Relaxed structures: LaScPt2Ge2

Films of LaScPt2Ge2 were cut with (10-10) or (11-20) faces. Each has the bulk's composition, and bare surfaces. Indices refer to the conventional cell of the ordered crystal (P-3m1). The in-plane lattice was held at the bulk's, and all atoms relaxed.

The (10-10) surface of LaScPt2Ge2 (P-3m1), 15.1 Å film, relaxed in r2SCAN (VASP):
24
Lattice="4.3836 0 0 0 7.171 0 0 0 26.8578" pbc="T T F"
Ge 0 5.116 6.43
Pt 0 2.616 6.709
La 2.192 0.014 7.595
Sc 2.192 3.736 7.777
Ge 0 1.881 9.034
Pt 0 5.209 9.03
Pt 2.192 2.286 10.221
Ge 2.192 5.075 10.291
Sc 0 3.606 11.478
La 0 7.15 11.602
Ge 2.192 2.118 12.763
Pt 2.192 4.954 12.828
Pt 0 2.217 14.03
Ge 0 5.053 14.095
La 2.192 0.021 15.256
Sc 2.192 3.565 15.38
Ge 0 2.096 16.566
Pt 0 4.885 16.637
Pt 2.192 1.962 17.828
Ge 2.192 5.29 17.824
Sc 0 3.435 19.081
La 0 7.157 19.262
Pt 2.192 4.555 20.149
Ge 2.192 2.055 20.428

The (11-20) surface of LaScPt2Ge2 (P-3m1), 8.7 Å film, relaxed in r2SCAN (VASP):
24
Lattice="7.171 0 0 0 7.5926 0 0 0 19.5461" pbc="T T F"
Ge 2.184 1.36 6.326
Ge 4.987 6.233 6.326
Pt 4.767 1.132 6.633
Sc 3.585 3.796 6.59
Pt 2.404 6.461 6.633
La 0 3.796 6.712
La 0 0 8.642
Sc 3.585 0 8.743
Pt 2.146 2.512 8.692
Ge 5.149 2.527 8.664
Ge 2.022 5.065 8.664
Pt 5.025 5.081 8.692
Sc 3.585 3.796 10.803
Ge 2.022 1.269 10.882
Pt 5.025 1.284 10.855
La 0 3.796 10.904
Pt 2.146 6.308 10.855
Ge 5.149 6.324 10.882
La 0 0 12.834
Pt 2.404 2.664 12.913
Pt 4.767 4.928 12.913
Sc 3.585 0 12.956
Ge 4.987 2.437 13.22
Ge 2.184 5.156 13.22

The (11-20) surface of LaScPt2Ge2 (P-3m1), 8.7 Å film, relaxed in PBEsol (VASP):
24
Lattice="7.046 0 0 0 7.5566 0 0 0 19.5461" pbc="T T F"
Ge 2.165 1.339 6.322
Ge 4.881 6.218 6.322
Pt 4.762 1.15 6.646
Sc 3.523 3.778 6.587
Pt 2.284 6.406 6.646
La 0 3.778 6.74
La 0 0 8.632
Sc 3.523 0 8.707
Pt 2.114 2.491 8.681
Ge 5.037 2.534 8.694
Ge 2.009 5.023 8.694
Pt 4.932 5.066 8.681
Sc 3.523 3.778 10.839
Ge 2.009 1.245 10.852
Pt 4.932 1.287 10.865
La 0 3.778 10.914
Pt 2.114 6.269 10.865
Ge 5.037 6.312 10.852
La 0 0 12.806
Pt 2.284 2.628 12.9
Pt 4.762 4.929 12.9
Sc 3.523 0 12.959
Ge 4.881 2.439 13.224
Ge 2.165 5.117 13.224
